Relaxed structures: CsGeSb

In CsGeSb, every Cs atom was replaced by Na or K. Each began in the structure of CsGeSb, and the atoms and the lattice relaxed within its symmetry.

CsGeSb (P3m1), relaxed in PBEsol (VASP):
{"group": "P3m1", "cell": {"a": 4.261, "c": 6.652}, "sites": [["Cs", "1a", 0, 0, 0.0017], ["Ge", "1b", "1/3", "2/3", 0.3825], ["Sb", "1c", "2/3", "1/3", 0.5707]]}

CsGeSb (P3m1), relaxed in BEEF-vdW (VASP):
{"group": "P3m1", "cell": {"a": 4.383, "c": 6.934}, "sites": [["Cs", "1a", 0, 0, 0.9986], ["Ge", "1b", "1/3", "2/3", 0.3864], ["Sb", "1c", "2/3", "1/3", 0.57]]}

CsGeSb (P3m1), relaxed in SCAN (GPAW):
{"group": "P3m1", "cell": {"a": 4.27, "c": 6.82}, "sites": [["Cs", "1a", 0, 0, 0.0009], ["Ge", "1b", "1/3", "2/3", 0.386], ["Sb", "1c", "2/3", "1/3", 0.568]]}

CsGeSb (P3m1), relaxed in PBE0 (VASP):
{"group": "P3m1", "cell": {"a": 4.251, "c": 6.901}, "sites": [["Cs", "1a", 0, 0, 0.9997], ["Ge", "1b", "1/3", "2/3", 0.3864], ["Sb", "1c", "2/3", "1/3", 0.5688]]}

CsGeSb (P3m1), relaxed in HSE06 (VASP):
{"group": "P3m1", "cell": {"a": 4.263, "c": 6.887}, "sites": [["Cs", "1a", 0, 0, 0.9995], ["Ge", "1b", "1/3", "2/3", 0.3865], ["Sb", "1c", "2/3", "1/3", 0.5689]]}

CsGeSb (P3m1), relaxed in WC (SIESTA):
{"group": "P3m1", "cell": {"a": 4.291, "c": 6.597}, "sites": [["Cs", "1a", 0, 0, 0.0013], ["Ge", "1b", "1/3", "2/3", 0.3811], ["Sb", "1c", "2/3", "1/3", 0.5726]]}

NaGeSb (P3m1), relaxed in PBEsol (VASP):
{"group": "P3m1", "cell": {"a": 4.009, "c": 5.913}, "sites": [["Ge", "1b", "1/3", "2/3", 0.3613], ["Na", "1a", 0, 0, 0.0009], ["Sb", "1c", "2/3", "1/3", 0.5926]]}

NaGeSb (P3m1), relaxed in BEEF-vdW (VASP):
{"group": "P3m1", "cell": {"a": 4.107, "c": 5.943}, "sites": [["Ge", "1b", "1/3", "2/3", 0.3619], ["Na", "1a", 0, 0, 0.998], ["Sb", "1c", "2/3", "1/3", 0.5951]]}

NaGeSb (P3m1), relaxed in SCAN (GPAW):
{"group": "P3m1", "cell": {"a": 4.022, "c": 5.892}, "sites": [["Ge", "1b", "1/3", "2/3", 0.3624], ["Na", "1a", 0, 0, 0.0012], ["Sb", "1c", "2/3", "1/3", 0.5913]]}

NaGeSb (P3m1), relaxed in PBE0 (VASP):
{"group": "P3m1", "cell": {"a": 4.016, "c": 5.98}, "sites": [["Ge", "1b", "1/3", "2/3", 0.3646], ["Na", "1a", 0, 0, 0], ["Sb", "1c", "2/3", "1/3", 0.5903]]}

NaGeSb (P3m1), relaxed in HSE06 (VASP):
{"group": "P3m1", "cell": {"a": 4.022, "c": 5.978}, "sites": [["Ge", "1b", "1/3", "2/3", 0.3646], ["Na", "1a", 0, 0, 0], ["Sb", "1c", "2/3", "1/3", 0.5903]]}

NaGeSb (P3m1), relaxed in WC (SIESTA):
{"group": "P3m1", "cell": {"a": 4.043, "c": 5.91}, "sites": [["Ge", "1b", "1/3", "2/3", 0.3597], ["Na", "1a", 0, 0, 0.0016], ["Sb", "1c", "2/3", "1/3", 0.5937]]}

KGeSb (P3m1), relaxed in PBEsol (VASP):
{"group": "P3m1", "cell": {"a": 4.131, "c": 6.342}, "sites": [["Ge", "1b", "1/3", "2/3", 0.374], ["K", "1a", 0, 0, 0], ["Sb", "1c", "2/3", "1/3", 0.5809]]}

KGeSb (P3m1), relaxed in BEEF-vdW (VASP):
{"group": "P3m1", "cell": {"a": 4.246, "c": 6.503}, "sites": [["Ge", "1b", "1/3", "2/3", 0.3763], ["K", "1a", 0, 0, 0.9983], ["Sb", "1c", "2/3", "1/3", 0.5803]]}

KGeSb (P3m1), relaxed in SCAN (GPAW):
{"group": "P3m1", "cell": {"a": 4.146, "c": 6.356}, "sites": [["Ge", "1b", "1/3", "2/3", 0.3754], ["K", "1a", 0, 0, 0.0001], ["Sb", "1c", "2/3", "1/3", 0.5793]]}

KGeSb (P3m1), relaxed in PBE0 (VASP):
{"group": "P3m1", "cell": {"a": 4.135, "c": 6.512}, "sites": [["Ge", "1b", "1/3", "2/3", 0.3783], ["K", "1a", 0, 0, 0.9983], ["Sb", "1c", "2/3", "1/3", 0.5784]]}

KGeSb (P3m1), relaxed in HSE06 (VASP):
{"group": "P3m1", "cell": {"a": 4.143, "c": 6.488}, "sites": [["Ge", "1b", "1/3", "2/3", 0.3779], ["K", "1a", 0, 0, 0.9984], ["Sb", "1c", "2/3", "1/3", 0.5785]]}

KGeSb (P3m1), relaxed in WC (SIESTA):
{"group": "P3m1", "cell": {"a": 4.161, "c": 6.301}, "sites": [["Ge", "1b", "1/3", "2/3", 0.3721], ["K", "1a", 0, 0, 0.0002], ["Sb", "1c", "2/3", "1/3", 0.5826]]}
